Relaxed structures: Cu2O

In Cu2O, every Cu atom was replaced by Ag, In or Hg. Each began in the structure of Cu2O, and the atoms and the lattice relaxed within its symmetry.

Ag2O (Pn-3m), relaxed in WC (GPAW):
{"group": "Pn-3m", "origin": 2, "cell": {"a": 4.71}, "sites": [["Ag", "4c", 0, 0, 0.5], ["O", "2a", 0.25, 0.25, 0.25]]}

In2O (Pn-3m), unstable to distortion according to a learned potential, relaxed in r2SCAN (VASP):
{"group": "Pn-3m", "origin": 2, "cell": {"a": 5.033}, "sites": [["In", "4c", 0, 0, 0.5], ["O", "2a", 0.25, 0.25, 0.25]]}

In2O (Pn-3m), unstable to distortion according to a learned potential, relaxed in WC (GPAW):
{"group": "Pn-3m", "origin": 2, "cell": {"a": 5.017}, "sites": [["In", "4c", 0, 0, 0.5], ["O", "2a", 0.25, 0.25, 0.25]]}

Hg2O (Pn-3m), unstable to distortion according to a learned potential, relaxed in r2SCAN (VASP):
{"group": "Pn-3m", "origin": 2, "cell": {"a": 5.197}, "sites": [["Hg", "4c", 0, 0, 0.5], ["O", "2a", 0.25, 0.25, 0.25]]}

Hg2O (Pn-3m), unstable to distortion according to a learned potential, relaxed in WC (GPAW):
{"group": "Pn-3m", "origin": 2, "cell": {"a": 5.144}, "sites": [["Hg", "4c", 0, 0, 0.5], ["O", "2a", 0.25, 0.25, 0.25]]}
